Relaxed structures: SnSi3C2Ge2

In SnSi3C2Ge2, every Sn atom was replaced by Zr, Hf, Ta or Pb. Each began in the structure of SnSi3C2Ge2, and the atoms and the lattice relaxed within its symmetry.

SnSi3C2Ge2 (Cm), unstable to distortion according to a learned potential, relaxed in PBEsol (VASP):
{"group": "Cm", "cell": {"a": 11.184, "b": 3.129, "c": 7.357, "beta": 98.01}, "sites": [["C", "2a", 0.1785, 0.5, 0.53], ["C", "2a", 0.4397, 0.5, 0.3657], ["Ge", "2a", 0.2171, 0, 0.0583], ["Ge", "2a", 0.4359, 0, 0.7566], ["Si", "2a", 0.0093, 0.5, 0.4707], ["Si", "2a", 0.2222, 0, 0.6753], ["Si", "2a", 0.2689, 0.5, 0.3254], ["Sn", "2a", 0.4785, 0.5, 0.0681]]}

SnSi3C2Ge2 (Cm), unstable to distortion according to a learned potential, relaxed in MS2 (GPAW):
{"group": "Cm", "cell": {"a": 11.176, "b": 3.135, "c": 7.321, "beta": 98.16}, "sites": [["C", "2a", 0.1795, 0.5, 0.5307], ["C", "2a", 0.4404, 0.5, 0.3653], ["Ge", "2a", 0.2146, 0, 0.0582], ["Ge", "2a", 0.4367, 0, 0.7568], ["Si", "2a", 0.0102, 0.5, 0.4708], ["Si", "2a", 0.2229, 0, 0.6784], ["Si", "2a", 0.2693, 0.5, 0.324], ["Sn", "2a", 0.4764, 0.5, 0.0659]]}

SnSi3C2Ge2 (Cm), unstable to distortion according to a learned potential, relaxed in PBE (CP2K):
{"group": "Cm", "cell": {"a": 11.264, "b": 3.131, "c": 7.739, "beta": 98.12}, "sites": [["C", "2a", 0.177, 0.5, 0.5244], ["C", "2a", 0.4386, 0.5, 0.3748], ["Ge", "2a", 0.2175, 0, 0.0659], ["Ge", "2a", 0.4404, 0, 0.7535], ["Si", "2a", 0.0079, 0.5, 0.4712], ["Si", "2a", 0.2268, 0, 0.6577], ["Si", "2a", 0.2699, 0.5, 0.3324], ["Sn", "2a", 0.4719, 0.5, 0.0699]]}

ZrSi3C2Ge2 (Cm), relaxed in PBE (CP2K):
{"group": "Cm", "cell": {"a": 10.236, "b": 3.073, "c": 7.837, "beta": 100.21}, "sites": [["C", "2a", 0.1623, 0.5, 0.5464], ["C", "2a", 0.4105, 0.5, 0.3573], ["Ge", "2a", 0.278, 0, 0.9971], ["Ge", "2a", 0.4591, 0, 0.7918], ["Si", "2a", 0.2193, 0, 0.6711], ["Si", "2a", 0.2217, 0.5, 0.3198], ["Si", "2a", 0.4771, 0, 0.4644], ["Zr", "2a", 0.022, 0, 0.1022]]}

HfSi3C2Ge2 (Cm), relaxed in PBE (CP2K):
{"group": "Cm", "cell": {"a": 10.185, "b": 3.065, "c": 7.812, "beta": 100.42}, "sites": [["C", "2a", 0.1632, 0.5, 0.5452], ["C", "2a", 0.4105, 0.5, 0.355], ["Ge", "2a", 0.2761, 0, 0.9962], ["Ge", "2a", 0.462, 0, 0.7948], ["Hf", "2a", 0.0199, 0, 0.1057], ["Si", "2a", 0.2204, 0.5, 0.3175], ["Si", "2a", 0.2213, 0, 0.6702], ["Si", "2a", 0.4767, 0, 0.4654]]}

TaSi3C2Ge2 (Cm), relaxed in PBEsol (VASP):
{"group": "Cm", "cell": {"a": 9.901, "b": 3.001, "c": 7.693, "beta": 102.23}, "sites": [["C", "2a", 0.1678, 0.5, 0.5423], ["C", "2a", 0.4063, 0.5, 0.3432], ["Ge", "2a", 0.2766, 0, 0.0058], ["Ge", "2a", 0.4716, 0, 0.8017], ["Si", "2a", 0.2107, 0.5, 0.3103], ["Si", "2a", 0.2237, 0, 0.6773], ["Si", "2a", 0.4765, 0, 0.4647], ["Ta", "2a", 0.0169, 0, 0.1047]]}

TaSi3C2Ge2 (Cm), relaxed in PBE (CP2K):
{"group": "Cm", "cell": {"a": 10.025, "b": 3.011, "c": 7.84, "beta": 103.17}, "sites": [["C", "2a", 0.1689, 0.5, 0.5408], ["C", "2a", 0.4056, 0.5, 0.3451], ["Ge", "2a", 0.2723, 0, 0.0029], ["Ge", "2a", 0.4724, 0, 0.8029], ["Si", "2a", 0.211, 0.5, 0.3135], ["Si", "2a", 0.2256, 0, 0.6751], ["Si", "2a", 0.4789, 0, 0.4612], ["Ta", "2a", 0.0152, 0, 0.1086]]}

PbSi3C2Ge2 (Cm), unstable to distortion according to a learned potential, relaxed in PBEsol (VASP) (doubtful):
{"group": "Cm", "cell": {"a": 10.98, "b": 3.08, "c": 8.663, "beta": 101.14}, "sites": [["C", "2a", 0.1833, 0.5, 0.5163], ["C", "2a", 0.4391, 0.5, 0.3759], ["Ge", "2a", 0.1956, 0, 0.1062], ["Ge", "2a", 0.4677, 0, 0.7508], ["Pb", "2a", 0.4331, 0.5, 0.0761], ["Si", "2a", 0.0058, 0.5, 0.4725], ["Si", "2a", 0.2581, 0, 0.6142], ["Si", "2a", 0.2674, 0.5, 0.338]]}

PbSi3C2Ge2 (Cm), unstable to distortion according to a learned potential, relaxed in MS2 (GPAW):
{"group": "Cm", "cell": {"a": 10.937, "b": 3.091, "c": 8.633, "beta": 100.07}, "sites": [["C", "2a", 0.1819, 0.5, 0.516], ["C", "2a", 0.4395, 0.5, 0.3772], ["Ge", "2a", 0.2014, 0, 0.1068], ["Ge", "2a", 0.4628, 0, 0.7504], ["Pb", "2a", 0.4389, 0.5, 0.0758], ["Si", "2a", 0.0047, 0.5, 0.4725], ["Si", "2a", 0.2531, 0, 0.6157], ["Si", "2a", 0.2677, 0.5, 0.3356]]}

PbSi3C2Ge2 (Cm), unstable to distortion according to a learned potential, relaxed in PBE (CP2K):
{"group": "Cm", "cell": {"a": 11.112, "b": 3.117, "c": 8.901, "beta": 100.73}, "sites": [["C", "2a", 0.1825, 0.5, 0.5146], ["C", "2a", 0.4403, 0.5, 0.3793], ["Ge", "2a", 0.1981, 0, 0.1189], ["Ge", "2a", 0.4629, 0, 0.7432], ["Pb", "2a", 0.4345, 0.5, 0.0737], ["Si", "2a", 0.0067, 0.5, 0.4688], ["Si", "2a", 0.2545, 0, 0.61], ["Si", "2a", 0.2704, 0.5, 0.3416]]}
